Relaxed structures from a DFT study of Pb on Al's site in Al2O3 (R-3c)

They can include metastable forms and reference structures, such as a clean host or a free molecule. Learned potentials proposed many of the starting structures, and made any amorphous part.

A periodic cell (Al31O48Pb, net moment 1 μB), relaxed in HSE06:
80
Lattice="-4.7595 -8.2436 0 -9.5189 0 0 -4.7595 -2.7479 -8.6638" pbc="T T T"
Al -9.531 -8.161 -8.461
Al -11.817 -4.153 -8.461
Al -7.202 -4.177 -8.462
Al -14.276 -8.245 -8.422
O -13.431 -9.586 -7.562
O -8.415 -9.294 -7.609
O -11.163 -8.381 -7.571
O -15.859 -8.306 -7.562
O -13.537 -6.842 -7.563
O -8.769 -6.715 -7.598
O -10.946 -5.534 -7.598
O -6.194 -5.481 -7.572
O -13.356 -4.551 -7.607
O -8.834 -4.239 -7.598
O -11.192 -2.627 -7.571
O -6.778 -2.643 -7.609
Pb -4.757 -2.747 -7.08
Al -11.888 -6.882 -6.738
Al -7.131 -6.858 -6.738
Al -9.53 -2.751 -6.739
Al -9.517 -5.497 -6.262
Al -16.602 -9.567 -6.224
Al -11.969 -9.599 -6.224
Al -14.257 -5.569 -6.224
O -14.987 -9.727 -5.387
O -12.638 -8.122 -5.387
O -7.859 -8.112 -5.391
O -15.203 -6.889 -5.387
O -10.436 -6.873 -5.419
O -12.609 -5.628 -5.39
O -7.865 -5.606 -5.419
O -10.249 -4.014 -5.42
O -8.082 -2.755 -5.391
O -10.336 -9.692 -5.331
O -5.475 -4.112 -5.331
O -12.738 -2.69 -5.331
Al -9.524 -8.237 -4.569
Al -11.886 -4.121 -4.568
Al -7.139 -4.134 -4.568
Al -14.276 -8.245 -4.547
Al -11.896 -6.865 -4.083
Al -7.142 -6.874 -4.083
Al -9.511 -2.752 -4.083
Al -4.757 -2.749 -4.133
O -8.8 -6.977 -3.257
O -11.157 -5.376 -3.257
O -8.593 -4.137 -3.257
O -3.82 -4.109 -3.255
O -6.403 -2.879 -3.255
O -4.047 -1.256 -3.255
O -10.996 -8.228 -3.215
O -6.21 -8.245 -3.23
O -13.549 -6.986 -3.229
O -6.413 -5.411 -3.215
O -11.141 -2.852 -3.214
O -8.791 -1.258 -3.229
Al -9.516 -5.497 -2.413
Al -4.736 -5.485 -2.427
Al -7.138 -1.399 -2.426
Al -2.398 -1.363 -2.426
Al -14.276 -8.245 -1.911
Al -9.534 -8.242 -1.947
Al -11.885 -4.11 -1.947
Al -7.131 -4.139 -1.947
O -7.895 -8.364 -1.135
O -10.244 -6.755 -1.092
O -12.809 -5.469 -1.135
O -8.065 -5.499 -1.092
O -10.241 -4.24 -1.092
O -5.481 -4.233 -1.094
O -7.847 -2.661 -1.136
O -3.112 -2.636 -1.094
O -5.679 -1.381 -1.094
O -12.643 -8.352 -1.023
O -5.483 -6.779 -1.024
O -10.426 -1.363 -1.024
Al -7.199 -6.874 -0.257
Al -11.868 -6.816 -0.256
Al -9.483 -2.801 -0.256
Al -4.757 -2.749 -0.246

A periodic cell (Al31O48Pb, charge -1), relaxed in HSE06:
80
Lattice="-4.7595 -8.2436 0 -9.5189 0 0 -4.7595 -2.7479 -8.6638" pbc="T T T"
Al -14.276 -8.245 -8.426
Al -9.521 -8.158 -8.447
Al -11.82 -4.163 -8.447
Al -7.21 -4.169 -8.448
O -13.465 -9.564 -7.553
O -8.36 -9.197 -7.605
O -11.162 -8.381 -7.572
O -15.824 -8.284 -7.554
O -13.537 -6.884 -7.554
O -8.761 -6.695 -7.599
O -10.934 -5.552 -7.599
O -6.193 -5.479 -7.572
O -13.301 -4.649 -7.605
O -8.855 -4.242 -7.599
O -11.194 -2.627 -7.572
O -6.889 -2.644 -7.606
Pb -4.757 -2.745 -7.21
Al -11.898 -6.888 -6.741
Al -7.121 -6.864 -6.741
Al -9.529 -2.74 -6.741
Al -9.517 -5.497 -6.265
Al -16.63 -9.572 -6.226
Al -11.95 -9.62 -6.227
Al -14.249 -5.543 -6.226
O -14.998 -9.727 -5.382
O -12.633 -8.132 -5.381
O -7.853 -8.102 -5.377
O -15.197 -6.879 -5.381
O -10.432 -6.875 -5.418
O -12.603 -5.637 -5.377
O -7.865 -5.603 -5.418
O -10.252 -4.016 -5.419
O -8.093 -2.755 -5.377
O -10.35 -9.678 -5.307
O -5.479 -4.13 -5.307
O -12.72 -2.684 -5.305
Al -14.276 -8.245 -4.555
Al -9.527 -8.245 -4.571
Al -11.891 -4.114 -4.57
Al -7.131 -4.133 -4.571
Al -4.757 -2.749 -4.189
Al -11.896 -6.867 -4.084
Al -7.141 -6.873 -4.084
Al -9.513 -2.752 -4.084
O -8.804 -6.974 -3.259
O -11.152 -5.375 -3.259
O -8.593 -4.142 -3.259
O -3.818 -4.105 -3.256
O -6.4 -2.883 -3.255
O -4.052 -1.257 -3.255
O -11.002 -8.222 -3.202
O -6.209 -8.245 -3.228
O -13.55 -6.987 -3.228
O -6.417 -5.419 -3.202
O -11.131 -2.851 -3.201
O -8.791 -1.257 -3.228
Al -9.516 -5.497 -2.412
Al -4.731 -5.481 -2.426
Al -7.136 -1.406 -2.425
Al -2.403 -1.362 -2.426
Al -9.541 -8.243 -1.952
Al -11.882 -4.103 -1.953
Al -7.127 -4.145 -1.953
Al -14.277 -8.245 -1.907
O -7.904 -8.362 -1.155
O -12.804 -5.462 -1.155
O -7.844 -2.669 -1.155
O -10.25 -6.753 -1.095
O -8.064 -5.505 -1.095
O -10.236 -4.237 -1.095
O -5.477 -4.234 -1.092
O -3.112 -2.632 -1.092
O -5.683 -1.384 -1.091
O -12.641 -8.351 -1.021
O -5.485 -6.777 -1.023
O -10.426 -1.366 -1.023
Al -7.214 -6.886 -0.24
Al -11.871 -6.796 -0.24
Al -9.465 -2.809 -0.24
Al -4.757 -2.749 -0.243

A periodic cell (Al31O48Pb, charge +1), relaxed in DD-RSH-CAM:
80
Lattice="-4.7595 -8.2436 0 -9.5189 0 0 -4.7595 -2.7479 -8.6638" pbc="T T T"
Al -9.536 -8.172 -8.472
Al -7.19 -4.177 -8.473
Al -11.824 -4.142 -8.472
Al -14.276 -8.245 -8.422
O -13.391 -9.606 -7.572
O -8.494 -9.431 -7.625
O -11.165 -8.379 -7.571
O -15.897 -8.33 -7.572
O -13.54 -6.797 -7.572
O -8.783 -6.734 -7.595
O -10.956 -5.513 -7.595
O -6.194 -5.484 -7.572
O -13.434 -4.415 -7.624
O -8.81 -4.241 -7.595
O -11.189 -2.625 -7.572
O -6.621 -2.643 -7.625
Pb -4.758 -2.749 -6.889
Al -11.879 -6.871 -6.74
Al -7.145 -6.857 -6.74
Al -9.525 -2.764 -6.741
Al -9.517 -5.497 -6.26
Al -16.57 -9.557 -6.234
Al -11.993 -9.576 -6.233
Al -14.265 -5.602 -6.233
O -14.975 -9.73 -5.396
O -10.321 -9.704 -5.351
O -12.642 -8.11 -5.397
O -7.866 -8.126 -5.408
O -15.211 -6.898 -5.396
O -10.443 -6.87 -5.42
O -12.617 -5.616 -5.407
O -7.864 -5.614 -5.42
O -5.472 -4.094 -5.352
O -10.244 -4.009 -5.42
O -8.067 -2.753 -5.408
O -12.756 -2.697 -5.352
Al -9.519 -8.22 -4.559
Al -11.874 -4.134 -4.559
Al -7.156 -4.138 -4.559
Al -14.276 -8.245 -4.542
Al -11.898 -6.867 -4.084
Al -7.139 -6.874 -4.084
Al -9.512 -2.75 -4.084
Al -4.757 -2.748 -4.034
O -8.794 -6.981 -3.254
O -11.164 -5.378 -3.254
O -8.591 -4.13 -3.255
O -10.983 -8.236 -3.232
O -6.209 -8.246 -3.237
O -13.551 -6.985 -3.237
O -6.411 -5.396 -3.232
O -3.82 -4.117 -3.248
O -11.155 -2.856 -3.232
O -6.41 -2.875 -3.248
O -8.79 -1.256 -3.237
O -4.041 -1.252 -3.248
Al -9.516 -5.497 -2.413
Al -4.744 -5.496 -2.422
Al -7.142 -1.387 -2.422
Al -2.384 -1.365 -2.422
Al -14.276 -8.245 -1.92
Al -9.526 -8.24 -1.937
Al -11.888 -4.118 -1.936
Al -7.137 -4.133 -1.937
O -7.883 -8.366 -1.113
O -10.24 -6.755 -1.089
O -12.816 -5.479 -1.113
O -8.067 -5.496 -1.088
O -10.242 -4.245 -1.088
O -5.483 -4.235 -1.093
O -7.852 -2.65 -1.114
O -3.11 -2.637 -1.092
O -5.68 -1.379 -1.092
O -12.635 -8.355 -1.045
O -5.484 -6.772 -1.045
O -10.431 -1.368 -1.045
Al -7.179 -6.865 -0.272
Al -11.87 -6.838 -0.272
Al -9.501 -2.789 -0.271
Al -4.757 -2.75 -0.244

A periodic cell (Al31O48Pb, net moment 1 μB), relaxed in DD-RSH-CAM:
80
Lattice="-4.7595 -8.2436 0 -9.5189 0 0 -4.7595 -2.7479 -8.6638" pbc="T T T"
Al -9.527 -8.162 -8.463
Al -11.82 -4.155 -8.462
Al -7.203 -4.173 -8.463
Al -14.276 -8.244 -8.418
O -13.429 -9.586 -7.563
O -8.416 -9.305 -7.616
O -11.163 -8.38 -7.571
O -15.861 -8.307 -7.562
O -13.537 -6.84 -7.563
O -8.772 -6.715 -7.597
O -10.945 -5.532 -7.597
O -6.194 -5.481 -7.572
O -13.365 -4.545 -7.615
O -8.832 -4.242 -7.597
O -11.191 -2.626 -7.571
O -6.768 -2.639 -7.617
Pb -4.757 -2.747 -7.066
Al -11.888 -6.882 -6.738
Al -7.131 -6.858 -6.738
Al -9.53 -2.751 -6.739
Al -9.517 -5.497 -6.263
Al -16.601 -9.566 -6.225
Al -11.97 -9.598 -6.225
Al -14.257 -5.571 -6.225
O -14.987 -9.729 -5.387
O -12.637 -8.122 -5.387
O -7.857 -8.111 -5.392
O -15.204 -6.888 -5.387
O -10.438 -6.873 -5.418
O -12.609 -5.63 -5.392
O -7.863 -5.609 -5.419
O -10.248 -4.012 -5.419
O -8.084 -2.754 -5.392
O -10.332 -9.692 -5.331
O -5.476 -4.108 -5.331
O -12.741 -2.693 -5.33
Al -9.525 -8.236 -4.567
Al -11.884 -4.121 -4.567
Al -7.14 -4.136 -4.567
Al -14.276 -8.245 -4.547
Al -11.897 -6.865 -4.084
Al -7.142 -6.874 -4.084
Al -9.511 -2.752 -4.084
Al -4.757 -2.749 -4.128
O -8.801 -6.978 -3.256
O -11.158 -5.374 -3.257
O -8.59 -4.137 -3.257
O -3.816 -4.11 -3.255
O -6.406 -2.882 -3.254
O -4.049 -1.252 -3.255
O -10.994 -8.23 -3.215
O -6.208 -8.246 -3.231
O -13.551 -6.987 -3.23
O -6.413 -5.408 -3.215
O -11.143 -2.852 -3.214
O -8.791 -1.256 -3.231
Al -9.516 -5.497 -2.411
Al -4.734 -5.485 -2.426
Al -7.138 -1.402 -2.425
Al -2.399 -1.361 -2.426
Al -14.277 -8.245 -1.912
Al -9.536 -8.242 -1.947
Al -11.884 -4.108 -1.947
Al -7.131 -4.141 -1.947
O -7.897 -8.365 -1.136
O -10.245 -6.752 -1.091
O -12.809 -5.466 -1.136
O -8.067 -5.501 -1.091
O -10.238 -4.241 -1.091
O -5.478 -4.236 -1.092
O -7.845 -2.662 -1.137
O -3.111 -2.632 -1.092
O -5.684 -1.383 -1.091
O -12.641 -8.354 -1.025
O -5.482 -6.777 -1.026
O -10.428 -1.364 -1.026
Al -7.199 -6.875 -0.256
Al -11.869 -6.816 -0.256
Al -9.482 -2.801 -0.255
Al -4.757 -2.749 -0.242

A periodic cell (Al31O48Pb, charge -1), relaxed in DD-RSH-CAM:
80
Lattice="-4.7595 -8.2436 0 -9.5189 0 0 -4.7595 -2.7479 -8.6638" pbc="T T T"
Al -14.276 -8.245 -8.42
Al -9.515 -8.158 -8.449
Al -11.823 -4.167 -8.449
Al -7.213 -4.164 -8.45
O -13.466 -9.565 -7.554
O -8.356 -9.203 -7.617
O -11.162 -8.382 -7.572
O -15.824 -8.283 -7.555
O -13.536 -6.884 -7.555
O -8.764 -6.695 -7.597
O -10.932 -5.55 -7.597
O -6.193 -5.478 -7.571
O -13.308 -4.649 -7.617
O -8.854 -4.244 -7.597
O -11.194 -2.627 -7.571
O -6.886 -2.637 -7.618
Pb -4.757 -2.744 -7.197
Al -11.897 -6.889 -6.741
Al -7.12 -6.863 -6.742
Al -9.531 -2.739 -6.741
Al -9.517 -5.497 -6.266
Al -16.629 -9.571 -6.226
Al -11.952 -9.619 -6.228
Al -14.248 -5.545 -6.227
O -14.997 -9.728 -5.382
O -12.633 -8.131 -5.382
O -7.852 -8.1 -5.379
O -15.198 -6.88 -5.382
O -10.435 -6.874 -5.417
O -12.602 -5.638 -5.379
O -7.864 -5.605 -5.417
O -10.251 -4.014 -5.418
O -8.095 -2.755 -5.379
O -10.35 -9.676 -5.301
O -5.481 -4.131 -5.302
O -12.718 -2.686 -5.299
Al -14.276 -8.245 -4.555
Al -9.528 -8.244 -4.569
Al -11.888 -4.114 -4.567
Al -7.132 -4.135 -4.568
Al -4.757 -2.749 -4.185
Al -11.896 -6.866 -4.085
Al -7.141 -6.873 -4.086
Al -9.512 -2.752 -4.086
O -8.806 -6.975 -3.258
O -11.152 -5.373 -3.258
O -8.592 -4.143 -3.259
O -3.813 -4.107 -3.255
O -6.405 -2.887 -3.255
O -4.053 -1.251 -3.255
O -11.001 -8.223 -3.2
O -6.208 -8.246 -3.23
O -13.552 -6.987 -3.229
O -6.417 -5.418 -3.201
O -11.132 -2.852 -3.2
O -8.791 -1.255 -3.229
Al -9.516 -5.497 -2.41
Al -4.728 -5.48 -2.425
Al -7.137 -1.409 -2.425
Al -2.405 -1.359 -2.425
Al -9.544 -8.243 -1.953
Al -11.881 -4.101 -1.953
Al -7.126 -4.148 -1.953
Al -14.277 -8.245 -1.909
O -7.908 -8.364 -1.157
O -12.803 -5.458 -1.158
O -7.841 -2.672 -1.158
O -10.25 -6.75 -1.094
O -8.067 -5.507 -1.094
O -10.233 -4.238 -1.094
O -5.473 -4.237 -1.089
O -3.112 -2.627 -1.089
O -5.687 -1.386 -1.088
O -12.641 -8.354 -1.023
O -5.482 -6.776 -1.024
O -10.429 -1.364 -1.024
Al -7.216 -6.886 -0.242
Al -11.87 -6.795 -0.242
Al -9.464 -2.811 -0.242
Al -4.757 -2.749 -0.238
